Relaxed structures: CsRbLa2O4

A uniaxial stress strained CsRbLa2O4 along [1-100]. Positive strain is tensile. The atoms and the rest of the lattice relaxed, so that the only stress is the imposed one.

CsRbLa2O4 (P-6m2), relaxed in HSE06 (VASP):
{"group": "P-6m2", "cell": {"a": 3.742, "c": 13.449}, "sites": [["Cs", "1e", "2/3", "1/3", 0], ["La", "2h", "1/3", "2/3", 0.2565], ["O", "2g", 0, 0, 0.1688], ["O", "2i", "2/3", "1/3", 0.3443], ["Rb", "1b", 0, 0, 0.5]]}

CsRbLa2O4 (P-6m2), relaxed in LDA (Quantum ESPRESSO):
{"group": "P-6m2", "cell": {"a": 3.69, "c": 13.046}, "sites": [["Cs", "1e", "2/3", "1/3", 0], ["La", "2h", "1/3", "2/3", 0.2567], ["O", "2g", 0, 0, 0.1674], ["O", "2i", "2/3", "1/3", 0.3463], ["Rb", "1b", 0, 0, 0.5]]}

CsRbLa2O4 (P-6m2), relaxed in LAK (VASP):
{"group": "P-6m2", "cell": {"a": 3.78, "c": 13.558}, "sites": [["Cs", "1e", "2/3", "1/3", 0], ["La", "2h", "1/3", "2/3", 0.2575], ["O", "2g", 0, 0, 0.1691], ["O", "2i", "2/3", "1/3", 0.3461], ["Rb", "1b", 0, 0, 0.5]]}

CsRbLa2O4 (P-6m2), -1% uniaxial strain along [1-100], relaxed in HSE06 (VASP):
{"group": "Amm2", "cell": {"a": 13.48, "b": 3.757, "c": 6.413}, "sites": [["Cs", "2a", 0, 0, 0.0001], ["La", "4c", 0.2564, 0, 0.6667], ["O", "4c", 0.1686, 0, 0.3329], ["O", "4c", 0.3445, 0, 0.0005], ["Rb", "2b", 0.5, 0, 0.3331]]}

CsRbLa2O4 (P-6m2), -1% uniaxial strain along [1-100], relaxed in PBEsol (VASP):
{"group": "Amm2", "cell": {"a": 13.29, "b": 3.734, "c": 6.381}, "sites": [["Cs", "2a", 0, 0, 0.9995], ["La", "4c", 0.2564, 0, 0.6667], ["O", "4c", 0.1679, 0, 0.3327], ["O", "4c", 0.3451, 0, 0.0007], ["Rb", "2b", 0.5, 0, 0.3335]]}

CsRbLa2O4 (P-6m2), -1% uniaxial strain along [1-100], relaxed in r2SCAN (VASP):
{"group": "Amm2", "cell": {"a": 13.457, "b": 3.762, "c": 6.428}, "sites": [["Cs", "2a", 0, 0, 0.9996], ["La", "4c", 0.2568, 0, 0.6667], ["O", "4c", 0.1685, 0, 0.3328], ["O", "4c", 0.3454, 0, 0.0005], ["Rb", "2b", 0.5, 0, 0.3335]]}

CsRbLa2O4 (P-6m2), -1% uniaxial strain along [1-100], relaxed in LDA (Quantum ESPRESSO):
{"group": "Amm2", "cell": {"a": 13.077, "b": 3.703, "c": 6.328}, "sites": [["Cs", "2a", 0, 0, 0.9994], ["La", "4c", 0.2567, 0, 0.6667], ["O", "4c", 0.1671, 0, 0.3325], ["O", "4c", 0.3465, 0, 0.0009], ["Rb", "2b", 0.5, 0, 0.3338]]}

CsRbLa2O4 (P-6m2), -2% uniaxial strain along [1-100], relaxed in HSE06 (VASP):
{"group": "Amm2", "cell": {"a": 13.499, "b": 3.769, "c": 6.349}, "sites": [["Cs", "2a", 0, 0, 0.9998], ["La", "4c", 0.2565, 0, 0.6668], ["O", "4c", 0.1683, 0, 0.3323], ["O", "4c", 0.3448, 0, 0.0011], ["Rb", "2b", 0.5, 0, 0.3332]]}

CsRbLa2O4 (P-6m2), -2% uniaxial strain along [1-100], relaxed in PBEsol (VASP):
{"group": "Amm2", "cell": {"a": 13.316, "b": 3.748, "c": 6.316}, "sites": [["Cs", "2a", 0, 0, 0.9988], ["La", "4c", 0.2564, 0, 0.6668], ["O", "4c", 0.1677, 0, 0.3319], ["O", "4c", 0.3453, 0, 0.0015], ["Rb", "2b", 0.5, 0, 0.3341]]}

CsRbLa2O4 (P-6m2), -2% uniaxial strain along [1-100], relaxed in r2SCAN (VASP):
{"group": "Amm2", "cell": {"a": 13.483, "b": 3.775, "c": 6.363}, "sites": [["Cs", "2a", 0, 0, 0.9988], ["La", "4c", 0.2568, 0, 0.6668], ["O", "4c", 0.1683, 0, 0.3322], ["O", "4c", 0.3456, 0, 0.0012], ["Rb", "2b", 0.5, 0, 0.3342]]}

CsRbLa2O4 (P-6m2), -2% uniaxial strain along [1-100], relaxed in LDA (Quantum ESPRESSO):
{"group": "Amm2", "cell": {"a": 13.106, "b": 3.717, "c": 6.264}, "sites": [["Cs", "2a", 0, 0, 0.9985], ["La", "4c", 0.2567, 0, 0.6667], ["O", "4c", 0.1669, 0, 0.3315], ["O", "4c", 0.3468, 0, 0.0019], ["Rb", "2b", 0.5, 0, 0.3347]]}

CsRbLa2O4 (P-6m2), -3% uniaxial strain along [1-100], relaxed in HSE06 (VASP):
{"group": "Amm2", "cell": {"a": 13.524, "b": 3.784, "c": 6.284}, "sites": [["Cs", "2a", 0, 0, 0.9992], ["La", "4c", 0.2565, 0, 0.6668], ["O", "4c", 0.1681, 0, 0.3315], ["O", "4c", 0.345, 0, 0.0019], ["Rb", "2b", 0.5, 0, 0.3338]]}

CsRbLa2O4 (P-6m2), -3% uniaxial strain along [1-100], relaxed in PBEsol (VASP):
{"group": "Amm2", "cell": {"a": 13.343, "b": 3.763, "c": 6.252}, "sites": [["Cs", "2a", 0, 0, 0.9979], ["La", "4c", 0.2564, 0, 0.6668], ["O", "4c", 0.1675, 0, 0.331], ["O", "4c", 0.3456, 0, 0.0025], ["Rb", "2b", 0.5, 0, 0.3349]]}

CsRbLa2O4 (P-6m2), -3% uniaxial strain along [1-100], relaxed in r2SCAN (VASP):
{"group": "Amm2", "cell": {"a": 13.509, "b": 3.79, "c": 6.298}, "sites": [["Cs", "2a", 0, 0, 0.9977], ["La", "4c", 0.2568, 0, 0.6668], ["O", "4c", 0.1681, 0, 0.3313], ["O", "4c", 0.3458, 0, 0.0021], ["Rb", "2b", 0.5, 0, 0.3351]]}

CsRbLa2O4 (P-6m2), -3% uniaxial strain along [1-100], relaxed in LDA (Quantum ESPRESSO):
{"group": "Amm2", "cell": {"a": 13.136, "b": 3.731, "c": 6.2}, "sites": [["Cs", "2a", 0, 0, 0.9971], ["La", "4c", 0.2567, 0, 0.6668], ["O", "4c", 0.1666, 0, 0.3303], ["O", "4c", 0.347, 0, 0.0031], ["Rb", "2b", 0.5, 0, 0.3359]]}

CsRbLa2O4 (P-6m2), -3% uniaxial strain along [1-100], relaxed in LAK (VASP):
{"group": "Amm2", "cell": {"a": 13.633, "b": 3.822, "c": 6.351}, "sites": [["Cs", "2a", 0, 0, 0.9984], ["La", "4c", 0.2575, 0, 0.6668], ["O", "4c", 0.1685, 0, 0.3317], ["O", "4c", 0.3468, 0, 0.0017], ["Rb", "2b", 0.5, 0, 0.3345]]}

CsRbLa2O4 (P-6m2), -3% uniaxial strain along [1-100], other dimensions held, relaxed in HSE06 (VASP):
{"group": "Amm2", "cell": {"a": 13.454, "b": 3.74, "c": 6.284}, "sites": [["Cs", "2a", 0, 0, 0.9987], ["La", "4c", 0.2566, 0, 0.6668], ["O", "4c", 0.1675, 0, 0.3317], ["O", "4c", 0.3458, 0, 0.0016], ["Rb", "2b", 0.5, 0, 0.3344]]}

CsRbLa2O4 (P-6m2), -3% uniaxial strain along [1-100], other dimensions held, relaxed in PBEsol (VASP):
{"group": "Amm2", "cell": {"a": 13.263, "b": 3.721, "c": 6.252}, "sites": [["Cs", "2a", 0, 0, 0.9978], ["La", "4c", 0.2565, 0, 0.6668], ["O", "4c", 0.1669, 0, 0.3313], ["O", "4c", 0.3464, 0, 0.0021], ["Rb", "2b", 0.5, 0, 0.3353]]}

CsRbLa2O4 (P-6m2), -3% uniaxial strain along [1-100], other dimensions held, relaxed in r2SCAN (VASP):
{"group": "Amm2", "cell": {"a": 13.432, "b": 3.749, "c": 6.298}, "sites": [["Cs", "2a", 0, 0, 0.9977], ["La", "4c", 0.2569, 0, 0.6668], ["O", "4c", 0.1675, 0, 0.3316], ["O", "4c", 0.3466, 0, 0.0018], ["Rb", "2b", 0.5, 0, 0.3353]]}

CsRbLa2O4 (P-6m2), -3% uniaxial strain along [1-100], other dimensions held, relaxed in LDA (Quantum ESPRESSO):
{"group": "Amm2", "cell": {"a": 13.047, "b": 3.69, "c": 6.2}, "sites": [["Cs", "2a", 0, 0, 0.9972], ["La", "4c", 0.2568, 0, 0.6667], ["O", "4c", 0.166, 0, 0.3309], ["O", "4c", 0.3479, 0, 0.0025], ["Rb", "2b", 0.5, 0, 0.336]]}
